Monoclinic Si2GeP4 from first principles

Si2GeP4 was built from Si3N4 (P63/m) by replacing N by P, then replacing 33.3% of the Si by Ge in an ordered pattern.

How was it computed?
GPAW relaxed the cell in PBE, with GPAW's PBE PAW data sets, plane waves to 350 eV, Gaussian smearing of 0.02 eV. A copy was also relaxed with the machine-learned potential PET-OMAD-S.

Computing times, on virtual CPUs of a shared server
Method | k-points | One run
PBE (GPAW) | 3×3×7 | 3.9 min on 2 CPUs
r2SCAN (VASP) | 3×3×7 | not given
PET-OMAD-S | n/a | under 1 s on 1 CPU
One run is the wall time to compute the 14-atom cell from scratch, at fixed geometry with those k-points, plus any analysis of its bands, orbitals and charges, which differs between methods.

A machine-learned potential finds that this structure, once disturbed, distorts and gains at least 18 meV per atom. The formation energy's elemental references include orthorhombic P.

Where are the atoms?
The crystal is monoclinic (P21/m). Its primitive cell in extended XYZ format, in Å:
14
Lattice="9.9472 0.091 0 -4.8943 8.4797 0 0 0 3.7429" pbc="T T T"
P 0.063 5.652 2.807
P 4.99 2.919 0.936
P 6.528 5.328 2.807
P -1.197 8.317 0.936
P 3.004 5.626 0.936
P 2.049 2.945 2.807
P -1.475 3.243 0.936
P 6.25 0.253 2.807
Ge -1.861 7.04 2.807
Ge 6.914 1.531 0.936
Si 2.937 1.986 0.936
Si 5.216 5.157 0.936
Si -0.163 3.413 2.807
Si 2.116 6.585 2.807

Si has 4 P at 2.25 to 2.29 Å; Ge has 4 P at 2.36 to 2.38 Å.

What is known of its stability?
At 0 K, PET-OMAD-S finds it unstable, with imaginary vibration at the zone centre (down to 113i cm⁻¹). In PBE it is unstable against its elements.

What does the calculation predict?
Method | Formation energy (eV/atom) | Volume per atom (Å³)
PBE | 0.130 | 22.67
PET-OMAD-S | 0.124 | 21.69

It has no band gap in PBE.